Ba2Eu3Si7 (P-62m)

The starting structure is Materials Project mp-1102914.

Method
VASP relaxed the atoms and the lattice in PBE+U, with PBE PAW potentials (Si, Ba_sv_GW, Eu), a 520 eV cutoff, Gaussian smearing of 0.1 eV, U = 6 eV on Eu f and 7×3×2 k-points along the computed cell's own vectors. The spins are collinear and spin–orbit coupling is left out, so no moment has an orbital part. An atom's moment is the part within a sphere round it, so the atoms' moments needn't add up to the cell's. In a test, a search of spin orders like the one below ended with antiparallel spins for three in four known antiferromagnets, and with parallel ones for seven in eight ferromagnets.

Computing times, on virtual CPUs of a shared Intel Xeon server
Method | k-points | Work | Runs | Total CPU time
PBE+U (VASP) | 7×3×2 | 1 cell of 24 atoms, relaxed | 9 | 33 h
A total includes any relaxation, mostly from another method's geometry, and further runs for band edges, spin states, other properties or references, whose cells and meshes can differ.

The PBE+U formation energy is against the pure elements, each relaxed by the same method, and has no fitted corrections. In a test on known compounds, such values lay typically 0.05 eV per atom from measured enthalpies, and over 0.18 in one case of ten. It doesn't show whether the crystal is stable against other compounds.

Structure
The crystal is hexagonal (P-62m). Its 24-atom cell in JSON:
{"lattice_angstrom": [[0.0, 0.0, 4.116], [9.3411, 0.0, 0.0], [0.0, 16.1793, 0.0]], "species": ["Si", "Si", "Si", "Si", "Si", "Si", "Si", "Si", "Si", "Si", "Si", "Si", "Si", "Si", "Ba", "Ba", "Ba", "Ba", "Eu", "Eu", "Eu", "Eu", "Eu", "Eu"], "fractional": [[0.0, 0.0, 0.0], [0.0, 0.8708, 0.1292], [0.0, 0.3708, 0.3708], [0.0, 0.2584, 0.0], [0.5, 0.7997, 0.2003], [0.5, 0.2997, 0.2997], [0.5, 0.4007, 0.0], [0.0, 0.5, 0.5], [0.0, 0.3708, 0.6292], [0.0, 0.8708, 0.8708], [0.0, 0.7584, 0.5], [0.5, 0.2997, 0.7003], [0.5, 0.7997, 0.7997], [0.5, 0.9007, 0.5], [0.0, 0.0, 0.3333], [0.0, 0.5, 0.1667], [0.0, 0.5, 0.8333], [0.0, 0.0, 0.6667], [0.5, 0.628, 0.372], [0.5, 0.128, 0.128], [0.5, 0.7441, 0.0], [0.5, 0.128, 0.872], [0.5, 0.628, 0.628], [0.5, 0.2441, 0.5]]}

Spin moments in μB, in the same order of atoms:
PBE+U: 0.02 0.01 −0.01 0.02 0.00 0.00 0.01 −0.02 −0.01 0.01 −0.02 0.00 0.00 −0.01 0.00 0.00 0.00 0.00 6.72 −6.72 −6.72 −6.72 6.72 6.72

Results
Net spin moment of the 24-atom cell: PBE+U gives 0.00 μB
Formation energy: PBE+U gives −0.475 eV/atom
Volume: PBE+U gives 25.92 Å³ per atom

In PBE+U the state given has antiparallel spins that cancel, and no gap or one of under 0.1 eV. Its spins started with sizes of 7 μB on Eu. The cell was doubled to hold this order. The crystal was first relaxed from a start with parallel spins, and two other patterns of signs were then tried at that geometry. The lower lay 2 meV per atom of Eu below the first state, so it was relaxed in its turn and is the one given. The first had parallel spins, with a net moment of 42.77 μB for this cell. So small a difference leaves the true order open. The relaxation kept the symmetry of the atoms and their starting spins. Any distortions of under 0.02 Å were then averaged out.